Relaxed structures: Hf2ZrTiS2Se6

Biaxial strain was applied to Hf2ZrTiS2Se6 in the (100) plane. Positive strain is tensile. Indices refer to the conventional cell of the ordered crystal (Cm). The atoms and the rest of the lattice relaxed, so that the only stress is the imposed one.

Hf2ZrTiS2Se6 (Cm), -1.5% biaxial strain in the (100) plane, relaxed in r2SCAN+D3(BJ) (VASP):
{"group": "Cm", "cell": {"a": 25.319, "b": 3.622, "c": 6.268, "beta": 104.26}, "sites": [["Hf", "2a", 0.4995, 0.5, 0.0009], ["Hf", "2a", 0.5, 0, 0.5012], ["S", "2a", 0.0579, 0, 0.3912], ["S", "2a", 0.4419, 0.5, 0.6105], ["Se", "2a", 0.0654, 0.5, 0.9011], ["Se", "2a", 0.1859, 0, 0.8625], ["Se", "2a", 0.1872, 0.5, 0.3428], ["Se", "2a", 0.3126, 0.5, 0.1581], ["Se", "2a", 0.3153, 0, 0.6338], ["Se", "2a", 0.4337, 0, 0.1019], ["Ti", "2a", 0.2497, 0, 0.2475], ["Zr", "2a", 0.2508, 0.5, 0.7486]]}

Hf2ZrTiS2Se6 (Cm), -1.5% biaxial strain in the (100) plane, relaxed in rev-vdW-DF2 (VASP):
{"group": "Cm", "cell": {"a": 25.234, "b": 3.604, "c": 6.237, "beta": 104.25}, "sites": [["Hf", "2a", 0, 0.5, 0.5012], ["Hf", "2a", 0.4995, 0.5, 0.0009], ["S", "2a", 0.0593, 0, 0.3925], ["S", "2a", 0.4407, 0.5, 0.6089], ["Se", "2a", 0.067, 0.5, 0.9026], ["Se", "2a", 0.1844, 0, 0.8612], ["Se", "2a", 0.1858, 0.5, 0.3418], ["Se", "2a", 0.314, 0.5, 0.1595], ["Se", "2a", 0.3168, 0, 0.6356], ["Se", "2a", 0.4321, 0, 0.1005], ["Ti", "2a", 0.2497, 0, 0.2472], ["Zr", "2a", 0.2508, 0.5, 0.748]]}

Hf2ZrTiS2Se6 (Cm), -0.75% biaxial strain in the (100) plane, relaxed in r2SCAN+D3(BJ) (VASP):
{"group": "Cm", "cell": {"a": 25.251, "b": 3.649, "c": 6.316, "beta": 104.41}, "sites": [["Hf", "2a", 0.4995, 0.5, 0.0007], ["Hf", "2a", 0.5, 0, 0.501], ["S", "2a", 0.0576, 0, 0.3906], ["S", "2a", 0.4423, 0.5, 0.6106], ["Se", "2a", 0.0652, 0.5, 0.9007], ["Se", "2a", 0.1862, 0, 0.8631], ["Se", "2a", 0.1875, 0.5, 0.3433], ["Se", "2a", 0.3124, 0.5, 0.158], ["Se", "2a", 0.315, 0, 0.6337], ["Se", "2a", 0.4339, 0, 0.1019], ["Ti", "2a", 0.2497, 0, 0.2476], ["Zr", "2a", 0.2508, 0.5, 0.7487]]}

Hf2ZrTiS2Se6 (Cm), -0.75% biaxial strain in the (100) plane, relaxed in rev-vdW-DF2 (VASP):
{"group": "Cm", "cell": {"a": 25.172, "b": 3.631, "c": 6.284, "beta": 104.39}, "sites": [["Hf", "2a", 0, 0.5, 0.5011], ["Hf", "2a", 0.4995, 0.5, 0.0009], ["S", "2a", 0.059, 0, 0.3921], ["S", "2a", 0.441, 0.5, 0.6093], ["Se", "2a", 0.0667, 0.5, 0.9024], ["Se", "2a", 0.1847, 0, 0.8614], ["Se", "2a", 0.1861, 0.5, 0.342], ["Se", "2a", 0.3137, 0.5, 0.1591], ["Se", "2a", 0.3165, 0, 0.6351], ["Se", "2a", 0.4324, 0, 0.1007], ["Ti", "2a", 0.2497, 0, 0.2475], ["Zr", "2a", 0.2508, 0.5, 0.7484]]}

Hf2ZrTiS2Se6 (Cm), +0.75% biaxial strain in the (100) plane, relaxed in r2SCAN+D3(BJ) (VASP):
{"group": "Cm", "cell": {"a": 25.111, "b": 3.704, "c": 6.412, "beta": 104.71}, "sites": [["Hf", "2a", 0.4995, 0.5, 0.0006], ["Hf", "2a", 0.5, 0, 0.5009], ["S", "2a", 0.0569, 0, 0.3897], ["S", "2a", 0.4429, 0.5, 0.6112], ["Se", "2a", 0.0647, 0.5, 0.9001], ["Se", "2a", 0.1867, 0, 0.8639], ["Se", "2a", 0.188, 0.5, 0.3437], ["Se", "2a", 0.3119, 0.5, 0.1576], ["Se", "2a", 0.3144, 0, 0.6332], ["Se", "2a", 0.4344, 0, 0.1022], ["Ti", "2a", 0.2497, 0, 0.2481], ["Zr", "2a", 0.2508, 0.5, 0.749]]}

Hf2ZrTiS2Se6 (Cm), +0.75% biaxial strain in the (100) plane, relaxed in rev-vdW-DF2 (VASP):
{"group": "Cm", "cell": {"a": 25.026, "b": 3.686, "c": 6.379, "beta": 104.69}, "sites": [["Hf", "2a", 0, 0.5, 0.5011], ["Hf", "2a", 0.4995, 0.5, 0.0008], ["S", "2a", 0.0583, 0, 0.3913], ["S", "2a", 0.4417, 0.5, 0.6101], ["Se", "2a", 0.0662, 0.5, 0.9021], ["Se", "2a", 0.1853, 0, 0.862], ["Se", "2a", 0.1866, 0.5, 0.3424], ["Se", "2a", 0.3132, 0.5, 0.1586], ["Se", "2a", 0.3159, 0, 0.6344], ["Se", "2a", 0.4329, 0, 0.1012], ["Ti", "2a", 0.2497, 0, 0.2476], ["Zr", "2a", 0.2508, 0.5, 0.7485]]}

Hf2ZrTiS2Se6 (Cm), +1.5% biaxial strain in the (100) plane, relaxed in r2SCAN+D3(BJ) (VASP):
{"group": "Cm", "cell": {"a": 25.036, "b": 3.732, "c": 6.459, "beta": 104.87}, "sites": [["Hf", "2a", 0.4995, 0.5, 0.0006], ["Hf", "2a", 0.4999, 0, 0.5009], ["S", "2a", 0.0566, 0, 0.3894], ["S", "2a", 0.4432, 0.5, 0.6117], ["Se", "2a", 0.0645, 0.5, 0.9], ["Se", "2a", 0.187, 0, 0.8641], ["Se", "2a", 0.1882, 0.5, 0.3439], ["Se", "2a", 0.3117, 0.5, 0.1572], ["Se", "2a", 0.3141, 0, 0.6329], ["Se", "2a", 0.4346, 0, 0.1024], ["Ti", "2a", 0.2497, 0, 0.248], ["Zr", "2a", 0.2508, 0.5, 0.7489]]}

Hf2ZrTiS2Se6 (Cm), +1.5% biaxial strain in the (100) plane, relaxed in rev-vdW-DF2 (VASP):
{"group": "Cm", "cell": {"a": 24.947, "b": 3.713, "c": 6.427, "beta": 104.84}, "sites": [["Hf", "2a", 0, 0.5, 0.5013], ["Hf", "2a", 0.4995, 0.5, 0.001], ["S", "2a", 0.058, 0, 0.3911], ["S", "2a", 0.442, 0.5, 0.6106], ["Se", "2a", 0.066, 0.5, 0.902], ["Se", "2a", 0.1856, 0, 0.8624], ["Se", "2a", 0.1868, 0.5, 0.3427], ["Se", "2a", 0.3129, 0.5, 0.1583], ["Se", "2a", 0.3156, 0, 0.6341], ["Se", "2a", 0.4331, 0, 0.1016], ["Ti", "2a", 0.2496, 0, 0.247], ["Zr", "2a", 0.2508, 0.5, 0.748]]}

Hf2ZrTiS2Se6 (Cm), +1.5% biaxial strain in the (100) plane, other dimensions held, relaxed in r2SCAN+D3(BJ) (VASP):
{"group": "Cm", "cell": {"a": 25.202, "b": 3.732, "c": 6.459, "beta": 104.77}, "sites": [["Hf", "2a", 0.4995, 0.5, 0.0006], ["Hf", "2a", 0.4999, 0, 0.5009], ["S", "2a", 0.0562, 0, 0.389], ["S", "2a", 0.4436, 0.5, 0.6121], ["Se", "2a", 0.0641, 0.5, 0.8996], ["Se", "2a", 0.1874, 0, 0.8646], ["Se", "2a", 0.1886, 0.5, 0.3442], ["Se", "2a", 0.3113, 0.5, 0.1567], ["Se", "2a", 0.3137, 0, 0.6325], ["Se", "2a", 0.435, 0, 0.1027], ["Ti", "2a", 0.2498, 0, 0.2482], ["Zr", "2a", 0.2508, 0.5, 0.7489]]}

Hf2ZrTiS2Se6 (Cm), +1.5% biaxial strain in the (100) plane, other dimensions held, relaxed in rev-vdW-DF2 (VASP):
{"group": "Cm", "cell": {"a": 25.127, "b": 3.713, "c": 6.427, "beta": 104.75}, "sites": [["Hf", "2a", 0, 0.5, 0.5012], ["Hf", "2a", 0.4995, 0.5, 0.001], ["S", "2a", 0.0575, 0, 0.3907], ["S", "2a", 0.4424, 0.5, 0.611], ["Se", "2a", 0.0656, 0.5, 0.9016], ["Se", "2a", 0.186, 0, 0.8628], ["Se", "2a", 0.1873, 0.5, 0.343], ["Se", "2a", 0.3125, 0.5, 0.1579], ["Se", "2a", 0.3152, 0, 0.6338], ["Se", "2a", 0.4335, 0, 0.1018], ["Ti", "2a", 0.2497, 0, 0.2471], ["Zr", "2a", 0.2508, 0.5, 0.7481]]}
